Crystal record: ZrIrPtZn (I-4m2)

The starting structure is a calculated one from the Alexandria database (agm005181760).

r2SCAN: meta-GGA DFT, gave the structure
HSE06: hybrid DFT, relaxed for itself

Computing times, on virtual CPUs of a shared AMD EPYC server
Method | k-points | One run
r2SCAN | 13×13×13 | 81 s on 1 CPU
r2SCAN+D3(BJ) | 13×13×13 | 51 s on 1 CPU
HSE06 | 11×11×11 | 38 s on 8 CPUs
HSE12s+SOC | 11×11×11 | 2.9 min on 16 CPUs
One run is the wall time to compute the 4-atom cell from scratch, at fixed geometry with those k-points, plus any analysis of its bands, orbitals and charges, which differs between methods.

The plasma energy is the unscreened one, from the bands' slopes on the Fermi surface, which was sampled on a fine grid of its own, and not on the k-mesh. It is not the plasmon's energy, which is shifted by transitions between bands. Among metals that have been measured, Drude fits to optical data mostly come within 10% of such values for simple and noble metals. They are up to about 40% lower for transition metals and their compounds, and lower still for strongly correlated ones. The mean over directions is a root mean square, and can be far from the value in any one direction: here the values in the basal plane and along c differ by a factor of up to 2.4. Spin-orbit coupling can matter with Ir and Pt: in tests on metals with 5d elements, it lowered the plasma energy by 5% typically and 17% at most. The resistivity is only the part that phonons cause in a perfect, ordered crystal, by the Boltzmann equation with harmonic phonons and no thermal expansion. In tests, half of 74 compounds measured 1.1 to 2 times r2SCAN's value, or 1.2 to 2.1 times PBEsol's, in part from their defects. A quarter measured more, carbides often several times as much, and a few about a third less than was computed. Spin-orbit coupling is left out, and can matter with Ir or Pt: in tests with Ta, W, Re, Ir and Pt, leaving it out put the resistivity 4 to 36% low. The mean over directions is the inverse of the mean conductivity, and is near a polycrystal's value. HSE06 tends to make a metal's bands too wide and its moments too large, so a GGA is often nearer to measurement.

Formation energy (eV/atom): r2SCAN gives −0.862, HSE06 gives −0.953
Volume per atom (Å³): r2SCAN gives 15.89, HSE06 gives 15.83
Resistivity from phonons at 300 K (mean over directions), in μΩ cm: r2SCAN gives 9.0
Drude plasma energy (mean over directions), in eV: r2SCAN gives 5.51

It has no band gap in r2SCAN. It has none in HSE06 or HSE12s+SOC either.

At 0 K, r2SCAN finds no imaginary vibration in a supercell of 256 atoms.

The crystal is tetragonal (I-4m2). Its primitive cell in JSON:
{"lattice_angstrom": [[-2.073, 2.073, 3.6988], [2.073, -2.073, 3.6988], [2.073, 2.073, -3.6988]], "species": ["Zn", "Zr", "Ir", "Pt"], "fractional": [[0.5, 0.5, 0.0], [0.0, 0.0, 0.0], [0.25, 0.75, 0.5], [0.75, 0.25, 0.5]]}